Crystal record: TiMoSi2C4 (P3m1)

This crystal was derived from NbMoSi2C4 (P3m1; itself made from SiC by substitution) by rearranging the Si and Mo atoms into a pattern of space group P3m1, then replacing Nb by Ti.

PBEsol: plane-wave DFT (GPAW), gave the structure
PET-OMat-S: machine-learned potential, relaxed for itself

Computing times, on virtual CPUs of a shared Intel Xeon server
Method | k-points | One run
PBEsol (GPAW) | 13×13×2 | 4 min on 8 CPUs
r2SCAN (VASP) | 13×13×2 | not given
MS-PBEl (VASP) | 13×13×2 | not given
PET-OMat-S | n/a | under 1 s on 1 CPU
One run is the wall time to compute the 16-atom cell from scratch, at fixed geometry with those k-points, plus any analysis of its bands, orbitals and charges, which differs between methods.

The formation energy's elemental references include diamond-cubic C. The density of states is a broadened average over interpolated bands, and can be 20% or more from the value at the Fermi level itself.

The crystal is trigonal (P3m1). Its primitive cell in POSCAR format:
TiMoSi2C4
1.0
3.1534 0 0
-1.5767 2.7309 0
0 0 21.4265
C Si Mo Ti
8 4 2 2
Direct
0.6667 0.3333 0.3793
0.6667 0.3333 0.8812
0.3333 0.6667 0.1304
0.3333 0.6667 0.6118
0 0 0.2469
0 0 0.7483
0 0 0.0143
0 0 0.4947
0.6667 0.3333 0.4664
0.3333 0.6667 0.2206
0 0 0.1033
0 0 0.5843
0.6667 0.3333 0.9711
0.3333 0.6667 0.7099
0 0 0.3443
0 0 0.8452

At 0 K, PET-OMat-S finds no imaginary vibration in a supercell of 64 atoms. In PBEsol it is unstable against its elements.

Property | PBEsol | PET-OMat-S
Formation energy (eV/atom) | 0.048 | 0.015
Volume per atom (Å³) | 11.53 | 11.76
Bulk modulus (GPa) | n/a | 188
Density of states within 0.4 eV of E_F (states/eV per atom) | 0.32 | n/a

It has no band gap in PBEsol, and the states at the Fermi level are mainly Mo d and Ti d.